Relaxed structures: RbCrSe2

In RbCrSe2, one Se atom in 18 was replaced by Cl or I. All runs used one cell of 36 atoms, in which the atoms and the lattice relaxed.

Cl substituting for Se in RbCrSe2 (P-3m1), 1 in 18, spin-polarized, relaxed in r2SCAN (VASP):
{"group": "R3m", "cell": {"a": 11.576, "c": 23.407}, "sites": [["Cl", "3a", 0, 0, 0.9891], ["Cr", "9b", 0.1037, 0.5518, 0.7238], ["Cr", "9b", 0.1108, 0.2216, 0.3888], ["Cr", "9b", 0.1109, 0.5555, 0.3891], ["Rb", "9b", 0.1102, 0.5551, 0.5553], ["Rb", "9b", 0.1105, 0.5553, 0.8884], ["Rb", "9b", 0.1106, 0.5553, 0.2236], ["Se", "3a", 0, 0, 0.3313], ["Se", "3a", 0, 0, 0.666], ["Se", "9b", 0.215, 0.1075, 0.4467], ["Se", "9b", 0.2206, 0.1103, 0.1118], ["Se", "9b", 0.2219, 0.4438, 0.4461], ["Se", "18c", 0.0004, 0.3343, 0.9987]]}

Cl substituting for Se in RbCrSe2 (P-3m1), 1 in 18, spin-polarized, relaxed in PBEsol (Quantum ESPRESSO):
{"group": "R3m", "cell": {"a": 11.44, "c": 23.005}, "sites": [["Cl", "3a", 0, 0, 0.9906], ["Cr", "9b", 0.1045, 0.5522, 0.7237], ["Cr", "9b", 0.1109, 0.2217, 0.3888], ["Cr", "9b", 0.111, 0.5555, 0.3891], ["Rb", "9b", 0.1103, 0.5551, 0.5552], ["Rb", "9b", 0.1105, 0.5553, 0.8885], ["Rb", "9b", 0.1107, 0.5554, 0.2235], ["Se", "3a", 0, 0, 0.3319], ["Se", "3a", 0, 0, 0.6664], ["Se", "9b", 0.2156, 0.1078, 0.4461], ["Se", "9b", 0.2204, 0.1102, 0.1114], ["Se", "9b", 0.222, 0.4439, 0.4455], ["Se", "18c", 0.0004, 0.3342, 0.9993]]}

I substituting for Se in RbCrSe2 (P-3m1), 1 in 18, spin-polarized, relaxed in r2SCAN (VASP):
{"group": "R3m", "cell": {"a": 11.637, "c": 23.577}, "sites": [["Cr", "9b", 0.0982, 0.5491, 0.7247], ["Cr", "9b", 0.1107, 0.2213, 0.3899], ["Cr", "9b", 0.111, 0.5555, 0.389], ["I", "3a", 0, 0, 0.985], ["Rb", "9b", 0.0951, 0.5476, 0.5502], ["Rb", "9b", 0.1081, 0.5541, 0.2248], ["Rb", "9b", 0.1111, 0.2222, 0.2223], ["Se", "3a", 0, 0, 0.3326], ["Se", "3a", 0, 0, 0.6663], ["Se", "9b", 0.2135, 0.1068, 0.4484], ["Se", "9b", 0.2192, 0.1096, 0.1108], ["Se", "9b", 0.2221, 0.4442, 0.4458], ["Se", "18c", 0.0018, 0.337, 0.9997]]}

I substituting for Se in RbCrSe2 (P-3m1), 1 in 18, spin-polarized, relaxed in PBEsol (Quantum ESPRESSO):
{"group": "R3m", "cell": {"a": 11.492, "c": 23.168}, "sites": [["Cr", "9b", 0.0991, 0.5496, 0.7247], ["Cr", "9b", 0.1107, 0.2214, 0.3898], ["Cr", "9b", 0.111, 0.5555, 0.3889], ["I", "3a", 0, 0, 0.9873], ["Rb", "9b", 0.0973, 0.5486, 0.5503], ["Rb", "9b", 0.1087, 0.5543, 0.2246], ["Rb", "9b", 0.1111, 0.5555, 0.8891], ["Se", "3a", 0, 0, 0.3331], ["Se", "3a", 0, 0, 0.6667], ["Se", "9b", 0.2143, 0.1071, 0.4476], ["Se", "9b", 0.2194, 0.1097, 0.1106], ["Se", "9b", 0.2221, 0.4442, 0.4451], ["Se", "18c", 0.0013, 0.3316, 0.3335]]}
